Computed properties of Mg7Hf (Fm-3m)

This crystal was modelled from Mg7Ti (Fm-3m) by replacing Ti by Hf.

Structure relaxed by PBE in the program VASP. Relaxed separately: the machine-learned potential MACE-MPA-0.

Computing times, on virtual CPUs of a shared server
Method | k-points | One run
PBE (VASP) | 7×7×7 | 52 s on 1 CPU
r2SCAN+rVV10 (VASP) | 7×7×7 | 6.7 min on 1 CPU
MACE-MPA-0 | n/a | under 1 s on 1 CPU
One run is the wall time to compute the 8-atom cell from scratch, at fixed geometry with those k-points, plus any analysis of its bands, orbitals and charges, which differs between methods.

A machine-learned potential finds that this structure, once disturbed, distorts and gains at least 31 meV per atom. The density of states is a broadened average over interpolated bands, and can be 20% or more from the value at the Fermi level itself. PBE: This metal's shear constants change too much with the k-mesh or smearing to give.

The crystal is cubic (Fm-3m). Its primitive cell in POSCAR format:
Mg7Hf
1.0
0 4.4818 4.4818
4.4818 0 4.4818
4.4818 4.4818 0
Mg Hf
7 1
Direct
0 0 0.5
0.5 0 0.5
0 0.5 0.5
0.5 0.5 0
0 0.5 0
0.5 0 0
0.5 0.5 0.5
0 0 0

Property | PBE | MACE-MPA-0
Formation energy (eV/atom) | 0.092 | 0.095
Volume per atom (Å³) | 22.51 | 22.65
Bulk modulus (GPa) | 45 | 43
Density of states at E_F (states/eV per atom) | 0.89 | n/a
Highest phonon at Γ (cm⁻¹) | 262 | 236

It has no band gap in PBE, and the states at the Fermi level are mainly Hf d.

At 0 K, PBE finds no imaginary vibration at the zone centre. In PBE it is unstable against its elements.